Computed properties of Pt2AuAg3 (P-3m1)

The starting structure is a calculated one from the Alexandria database (agm003434803).

Our DFT code relaxed the cell in r2SCAN, with our DFT code's soft PAW datasets, plane waves to 500 eV, Gaussian smearing of 0.1 eV. That geometry also served for the hybrid HSE06 (our DFT code). A copy was also relaxed with PBEsol (our DFT code) and the machine-learned potential PET-OMat-S.

Computing times, on virtual CPUs of a shared AMD EPYC server
Method | k-points | One run
r2SCAN (our DFT code) | 6×6×4 | 73 s on 1 CPU
r2SCAN (VASP) | 6×6×4 | not given
PBEsol (our DFT code) | 6×6×4 | 42 s on 1 CPU
r2SCAN+D3(BJ) (our DFT code) | 6×6×4 | 42 s on 1 CPU
HSE06 (our DFT code) | 6×6×4 | 69 s on 8 CPUs
PET-OMat-S | n/a | under 1 s on 1 CPU
One run is the wall time to compute the 12-atom cell from scratch, at fixed geometry with those k-points, plus any analysis of its bands, orbitals and charges, which differs between methods.

HSE06 tends to make a metal's bands too wide and its moments too large, so a GGA is often nearer to measurement. The density of states is a broadened average over interpolated bands, and can be 20% or more from the value at the Fermi level itself.

data_Pt2AuAg3
_symmetry_space_group_name_H-M 'P-3m1'
_symmetry_Int_Tables_number 164
_cell_length_a 5.643
_cell_length_b 5.643
_cell_length_c 7.137
_cell_angle_alpha 90
_cell_angle_beta 90
_cell_angle_gamma 120
loop_
_atom_site_label
_atom_site_fract_x
_atom_site_fract_y
_atom_site_fract_z
Ag1 0.1668 0.3336 0.3328
Pt1 0 0 0
Pt2 0 0.5 0
Au1 0.6667 0.3333 0.3297

At 0 K, PBEsol finds no imaginary vibration at the zone centre.

Property | Method and value
Formation energy (eV/atom) | r2SCAN gives −0.069, PBEsol gives −0.046, PET-OMat-S gives −0.055
Volume per atom (Å³) | r2SCAN gives 16.40, PBEsol gives 15.95, PET-OMat-S gives 16.79
Bulk modulus (GPa) | PBEsol gives 181, PET-OMat-S gives 142
Density of states within 0.4 eV of E_F (states/eV per atom) | r2SCAN gives 0.35, HSE06 gives 0.29, PBEsol gives 0.37
Shear modulus (GPa) | PBEsol gives 58, PET-OMat-S gives 42
Debye temperature from elasticity (K) | PBEsol gives 255, PET-OMat-S gives 220
Highest phonon at Γ (cm⁻¹) | PBEsol gives 200, PET-OMat-S gives 182

It has no band gap in r2SCAN. It has none in HSE06 either.